Relaxed structures: TaPd2

In TaPd2, one Pd atom in 18 was replaced by Co, Cu or Au. All runs used one cell of 27 atoms, in which the atoms and the lattice relaxed.

Co substituting for Pd in TaPd2 (Immm), 1 in 18, relaxed in r2SCAN:
{"group": "Imm2", "cell": {"a": 8.7, "b": 11.339, "c": 8.439}, "sites": [["Co", "2b", 0, 0.5, 0.9874], ["Pd", "2b", 0, 0.5, 0.6657], ["Pd", "4c", 0.1646, 0, 0.1693], ["Pd", "4c", 0.1653, 0, 0.5011], ["Pd", "4d", 0, 0.1669, 0.999], ["Pd", "4d", 0, 0.1693, 0.67], ["Pd", "8e", 0.164, 0.3355, 0.1668], ["Pd", "8e", 0.1679, 0.3332, 0.4971], ["Ta", "2b", 0, 0.5, 0.3279], ["Ta", "4c", 0.1654, 0, 0.8336], ["Ta", "4d", 0, 0.1684, 0.3341], ["Ta", "8e", 0.1632, 0.3392, 0.8374]]}

Co substituting for Pd in TaPd2 (Immm), 1 in 18, relaxed in PBEsol:
{"group": "Imm2", "cell": {"a": 8.557, "b": 11.419, "c": 8.366}, "sites": [["Co", "2b", 0, 0.5, 0.991], ["Pd", "2b", 0, 0.5, 0.6666], ["Pd", "4c", 0.1649, 0, 0.1687], ["Pd", "4c", 0.1667, 0, 0.501], ["Pd", "4d", 0, 0.167, 0.999], ["Pd", "4d", 0, 0.1685, 0.6693], ["Pd", "8e", 0.1644, 0.335, 0.1664], ["Pd", "8e", 0.1674, 0.3334, 0.4976], ["Ta", "2b", 0, 0.5, 0.3272], ["Ta", "4c", 0.1659, 0, 0.8336], ["Ta", "4d", 0, 0.168, 0.3342], ["Ta", "8e", 0.1637, 0.3383, 0.8368]]}

Cu substituting for Pd in TaPd2 (Immm), 1 in 18, relaxed in r2SCAN:
{"group": "Imm2", "cell": {"a": 8.593, "b": 11.54, "c": 8.406}, "sites": [["Cu", "2b", 0, 0.5, 0.0017], ["Pd", "2b", 0, 0.5, 0.6763], ["Pd", "4c", 0.1667, 0, 0.1675], ["Pd", "4c", 0.1684, 0, 0.4967], ["Pd", "4d", 0, 0.1659, 0.9987], ["Pd", "4d", 0, 0.1664, 0.6674], ["Pd", "8e", 0.1636, 0.3371, 0.1652], ["Pd", "8e", 0.1666, 0.333, 0.4993], ["Ta", "2b", 0, 0.5, 0.338], ["Ta", "4c", 0.1663, 0, 0.8331], ["Ta", "4d", 0, 0.1667, 0.3314], ["Ta", "8e", 0.1669, 0.3325, 0.8341]]}

Cu substituting for Pd in TaPd2 (Immm), 1 in 18, relaxed in PBEsol:
{"group": "Imm2", "cell": {"a": 8.508, "b": 11.545, "c": 8.343}, "sites": [["Cu", "2b", 0, 0.5, 0.0017], ["Pd", "2b", 0, 0.5, 0.6759], ["Pd", "4c", 0.1667, 0, 0.1674], ["Pd", "4c", 0.1683, 0, 0.497], ["Pd", "4d", 0, 0.166, 0.9989], ["Pd", "4d", 0, 0.1663, 0.6672], ["Pd", "8e", 0.164, 0.3368, 0.1653], ["Pd", "8e", 0.1665, 0.3331, 0.4994], ["Ta", "2b", 0, 0.5, 0.3377], ["Ta", "4c", 0.1663, 0, 0.8331], ["Ta", "4d", 0, 0.1667, 0.3316], ["Ta", "8e", 0.167, 0.3325, 0.8339]]}

Cu substituting for Pd in TaPd2 (Immm), 1 in 18, relaxed in HSE06 (doubtful: the cells may differ in a second way, such as a distortion that only some of them made, so their differences needn't come from the stated change):
{"group": "Imm2", "cell": {"a": 8.65, "b": 11.442, "c": 8.404}, "sites": [["Cu", "2b", 0, 0.5, 0.0024], ["Pd", "2b", 0, 0.5, 0.6769], ["Pd", "4c", 0.1668, 0, 0.1676], ["Pd", "4c", 0.1684, 0, 0.4958], ["Pd", "4d", 0, 0.1659, 0.9982], ["Pd", "4d", 0, 0.1662, 0.6677], ["Pd", "8e", 0.1636, 0.3375, 0.1658], ["Pd", "8e", 0.1666, 0.3327, 0.4991], ["Ta", "2b", 0, 0.5, 0.3401], ["Ta", "4c", 0.1663, 0, 0.8331], ["Ta", "4d", 0, 0.1665, 0.3307], ["Ta", "8e", 0.1671, 0.3321, 0.8337]]}

Au substituting for Pd in TaPd2 (Immm), 1 in 18, relaxed in r2SCAN:
{"group": "Imm2", "cell": {"a": 8.613, "b": 11.593, "c": 8.44}, "sites": [["Au", "2b", 0, 0.5, 0.0003], ["Pd", "2b", 0, 0.5, 0.6685], ["Pd", "4c", 0.1653, 0, 0.4973], ["Pd", "4c", 0.1669, 0, 0.1676], ["Pd", "4d", 0, 0.1657, 0.6679], ["Pd", "4d", 0, 0.1664, 0.9987], ["Pd", "8e", 0.1666, 0.3328, 0.4991], ["Pd", "8e", 0.1672, 0.3334, 0.1686], ["Ta", "2b", 0, 0.5, 0.3381], ["Ta", "4c", 0.1665, 0, 0.8341], ["Ta", "4d", 0, 0.1661, 0.3327], ["Ta", "8e", 0.1681, 0.331, 0.8315]]}

Au substituting for Pd in TaPd2 (Immm), 1 in 18, relaxed in PBEsol:
{"group": "Imm2", "cell": {"a": 8.526, "b": 11.6, "c": 8.376}, "sites": [["Au", "2b", 0, 0.5, 0.0004], ["Pd", "2b", 0, 0.5, 0.6684], ["Pd", "4c", 0.1652, 0, 0.4976], ["Pd", "4c", 0.1668, 0, 0.1675], ["Pd", "4d", 0, 0.1659, 0.6676], ["Pd", "4d", 0, 0.1665, 0.9988], ["Pd", "8e", 0.1666, 0.3329, 0.4992], ["Pd", "8e", 0.1672, 0.3334, 0.1683], ["Ta", "2b", 0, 0.5, 0.3382], ["Ta", "4c", 0.1665, 0, 0.8339], ["Ta", "4d", 0, 0.1662, 0.3327], ["Ta", "8e", 0.1681, 0.3311, 0.8316]]}

Au substituting for Pd in TaPd2 (Immm), 1 in 18, relaxed in HSE06 (doubtful: the cells may differ in a second way, such as a distortion that only some of them made, so their differences needn't come from the stated change):
{"group": "Imm2", "cell": {"a": 8.663, "b": 11.499, "c": 8.435}, "sites": [["Au", "2b", 0, 0.5, 0.0005], ["Pd", "2b", 0, 0.5, 0.6694], ["Pd", "4c", 0.1659, 0, 0.4968], ["Pd", "4c", 0.1671, 0, 0.1679], ["Pd", "4d", 0, 0.1654, 0.6681], ["Pd", "4d", 0, 0.1662, 0.9981], ["Pd", "8e", 0.1665, 0.3327, 0.4988], ["Pd", "8e", 0.1669, 0.3334, 0.1689], ["Ta", "2b", 0, 0.5, 0.3386], ["Ta", "4c", 0.1667, 0, 0.834], ["Ta", "4d", 0, 0.1658, 0.3325], ["Ta", "8e", 0.1681, 0.3308, 0.8314]]}

Au substituting for Pd in TaPd2 (Immm), 1 in 18, relaxed in HSE12:
{"group": "Imm2", "cell": {"a": 8.754, "b": 11.364, "c": 8.434}, "sites": [["Au", "2b", 0, 0.5, 0.0006], ["Pd", "2b", 0, 0.5, 0.6698], ["Pd", "4c", 0.1664, 0, 0.4965], ["Pd", "4c", 0.1674, 0, 0.1682], ["Pd", "4d", 0, 0.1649, 0.6683], ["Pd", "4d", 0, 0.1658, 0.9978], ["Pd", "8e", 0.1664, 0.3326, 0.4985], ["Pd", "8e", 0.1668, 0.3333, 0.1692], ["Ta", "2b", 0, 0.5, 0.3387], ["Ta", "4c", 0.167, 0, 0.8341], ["Ta", "4d", 0, 0.1655, 0.3326], ["Ta", "8e", 0.168, 0.3305, 0.8313]]}
